Relaxed structures: Bi3SbTe6

In a sheet of Bi3SbTe6, one Te atom in 12 (site 4 of 6) was replaced by As or Br. All runs used one cell of 20 atoms, in which the atoms and the in-plane lattice relaxed.

A sheet of Bi3SbTe6, relaxed in PBE (GPAW):
20
Lattice="4.3881 7.6067 0 -8.7763 0 0 0 0 20.4809" pbc="T T F"
Te -4.388 2.61 6.464
Te 0 2.61 6.464
Te -2.194 6.268 6.492
Te 2.194 6.268 6.492
Bi -6.582 1.28 8.194
Bi -2.194 1.28 8.194
Sb -4.388 5.053 8.158
Sb 0 5.053 8.158
Te -2.194 3.825 10.177
Te 2.194 3.825 10.177
Te -4.388 7.588 10.204
Te 0 7.588 10.204
Bi -4.388 2.531 12.225
Bi 0 2.531 12.225
Bi -2.194 6.343 12.305
Bi 2.194 6.343 12.305
Te -6.582 1.281 13.995
Te -2.194 1.281 13.995
Te -4.388 5.058 14.016
Te 0 5.058 14.016

As substituting for Te (site 4 of 6) in a sheet of Bi3SbTe6, 1 in 12, spin-polarized, relaxed in PBE (GPAW):
20
Lattice="4.3629 7.5507 0 -8.7258 0 0 0 0 20.4809" pbc="T T F"
Te -4.363 2.575 6.448
Te -2.141 6.196 6.529
Te 2.141 6.196 6.529
Te 0 2.616 6.609
Bi -6.492 1.231 8.235
Bi -2.234 1.231 8.235
Sb -4.363 5.004 8.154
Sb 0 5.18 8.391
As 0 7.474 10.123
Te -6.536 3.774 10.184
Te -2.19 3.774 10.184
Te -4.363 7.527 10.189
Bi -2.073 6.356 12.129
Bi 2.073 6.356 12.129
Bi -4.363 2.51 12.283
Bi 0 2.505 12.263
Te -4.363 5.055 13.855
Te -6.548 1.229 14.005
Te -2.178 1.229 14.005
Te 0 5.042 13.981

Br substituting for Te (site 4 of 6) in a sheet of Bi3SbTe6, 1 in 12, relaxed in PBE (GPAW):
20
Lattice="4.3824 7.7512 0 -8.7648 0 0 0 0 20.4809" pbc="T T F"
Te -4.382 2.715 6.489
Te -2.192 6.412 6.539
Te 2.192 6.412 6.539
Te 0 2.679 6.554
Sb 0 5.166 8.148
Bi -6.587 1.328 8.165
Bi -2.178 1.328 8.165
Sb -4.382 5.166 8.205
Te -2.194 3.89 10.181
Te 2.194 3.89 10.181
Te -4.382 7.744 10.197
Br 0 7.748 10.233
Bi -4.382 2.578 12.243
Bi 0 2.564 12.193
Bi -2.205 6.437 12.308
Bi 2.205 6.437 12.308
Te -4.382 5.108 13.929
Te -6.575 1.267 13.95
Te -2.19 1.267 13.95
Te 0 5.124 13.982
